CuInSiS4 (I-4)

The starting structure is that of CuInGeS4 (I-4), with Ge replaced by Si.

How was it computed?
We optimised the atoms and lattice with plane-wave PBE in VASP, keeping the symmetry. We then ran the hybrid HSE06 (PySCF) on the result. For comparison we relaxed it with the machine-learned potential PET-MAD-S 1.6.

Computing times, on virtual CPUs of a shared server
Method | k-points | One run
PBE (VASP) | 6×6×6 | not given
r2SCAN (GPAW) | 6×6×6 | 3.1 min on 4 CPUs
HSE06 (PySCF) | 3×3×3 | not given
PET-MAD-S 1.6 | n/a | under 1 s on 1 CPU
One run is the wall time to compute the 7-atom cell from scratch, at fixed geometry with those k-points, plus any analysis of its bands, orbitals and charges, which differs between methods.

The HSE06 k-mesh misses a band edge, which was reached by a step of 0.20 eV along the PBE bands. The formation energy's elemental references include the S8 molecule.

Where are the atoms?
The crystal is tetragonal (I-4). Its primitive cell in extended XYZ format, in Å:
7
Lattice="-2.8245 2.8245 4.9167 2.8245 -2.8245 4.9167 2.8245 2.8245 -4.9167" pbc="T T T"
Si 0 2.824 2.458
S 1.219 1.441 1.354
S 1.605 1.383 6.271
S -1.383 1.605 3.562
S 4.208 1.219 -1.354
Cu 0 0 0
In 0 0 4.917

In has 4 S at 2.51 Å; Cu has 4 S at 2.32 Å; Si has 4 S at 2.15 Å.

What does the calculation predict?
Property | Method and value
Band gap (eV) | PBE gives 1.37, HSE06 gives 2.22
Formation energy (eV/atom) | PBE gives −0.561, PET-MAD-S 1.6 gives −0.729
Volume per atom (Å³) | PBE gives 22.41, PET-MAD-S 1.6 gives 21.71
Bulk modulus (GPa) | PBE gives 41, PET-MAD-S 1.6 gives 45

In PBE the gap is indirect; the valence edge is mainly Cu d and S p; the conduction edge is mainly In s, S s and S p.

What is known of its stability?
At 0 K, PBE finds no imaginary vibration at the zone centre.